Relaxed structures: CrFe4Rh

In CrFe4Rh, one Rh atom in 4 was replaced by Ni, Pd or Au. All runs used one cell of 24 atoms, in which the atoms and the lattice relaxed.

Ni substituting for Rh in CrFe4Rh (F-43m), 1 in 4, spin-polarized, relaxed in PBEsol (our DFT code) (doubtful):
{"group": "P-43m", "cell": {"a": 6.493}, "sites": [["Cr", "4e", 0.2484, 0.2484, 0.7516], ["Fe", "4e", 0.3741, 0.3741, 0.3741], ["Fe", "12i", 0.1245, 0.1245, 0.3727], ["Ni", "1a", 0, 0, 0], ["Rh", "3c", 0, 0.5, 0.5]]}

Ni substituting for Rh in CrFe4Rh (F-43m), 1 in 4, spin-polarized, relaxed in r2SCAN (VASP) (doubtful):
{"group": "P-43m", "cell": {"a": 6.781}, "sites": [["Cr", "4e", 0.2495, 0.2495, 0.7505], ["Fe", "4e", 0.3754, 0.3754, 0.3754], ["Fe", "12i", 0.124, 0.124, 0.3754], ["Ni", "1a", 0, 0, 0], ["Rh", "3c", 0, 0.5, 0.5]]}

Pd substituting for Rh in CrFe4Rh (F-43m), 1 in 4, spin-polarized, relaxed in PBEsol (our DFT code) (doubtful):
{"group": "P-43m", "cell": {"a": 6.523}, "sites": [["Cr", "4e", 0.2514, 0.2514, 0.7486], ["Fe", "4e", 0.3746, 0.3746, 0.3746], ["Fe", "12i", 0.1259, 0.1259, 0.3757], ["Pd", "1a", 0, 0, 0], ["Rh", "3c", 0, 0.5, 0.5]]}

Pd substituting for Rh in CrFe4Rh (F-43m), 1 in 4, spin-polarized, relaxed in r2SCAN (VASP) (doubtful):
{"group": "P-43m", "cell": {"a": 6.806}, "sites": [["Cr", "4e", 0.2509, 0.2509, 0.7491], ["Fe", "4e", 0.3757, 0.3757, 0.3757], ["Fe", "12i", 0.125, 0.125, 0.3774], ["Pd", "1a", 0, 0, 0], ["Rh", "3c", 0, 0.5, 0.5]]}

Au substituting for Rh in CrFe4Rh (F-43m), 1 in 4, spin-polarized, relaxed in PBEsol (our DFT code) (doubtful):
{"group": "P-43m", "cell": {"a": 6.54}, "sites": [["Au", "1a", 0, 0, 0], ["Cr", "4e", 0.2534, 0.2534, 0.7466], ["Fe", "4e", 0.3748, 0.3748, 0.3748], ["Fe", "12i", 0.1267, 0.1267, 0.377], ["Rh", "3c", 0, 0.5, 0.5]]}

Au substituting for Rh in CrFe4Rh (F-43m), 1 in 4, spin-polarized, relaxed in r2SCAN (VASP) (doubtful):
{"group": "P-43m", "cell": {"a": 6.826}, "sites": [["Au", "1a", 0, 0, 0], ["Cr", "4e", 0.2515, 0.2515, 0.7485], ["Fe", "4e", 0.3758, 0.3758, 0.3758], ["Fe", "12i", 0.1258, 0.1258, 0.3789], ["Rh", "3c", 0, 0.5, 0.5]]}

Au substituting for Rh in CrFe4Rh (F-43m), 1 in 4, spin-polarized, relaxed in HSE06 (our DFT code) (doubtful):
{"group": "P-43m", "cell": {"a": 6.906}, "sites": [["Au", "1a", 0, 0, 0], ["Cr", "4e", 0.2511, 0.2511, 0.7489], ["Fe", "4e", 0.3762, 0.3762, 0.3762], ["Fe", "12i", 0.1257, 0.1257, 0.3793], ["Rh", "3c", 0, 0.5, 0.5]]}
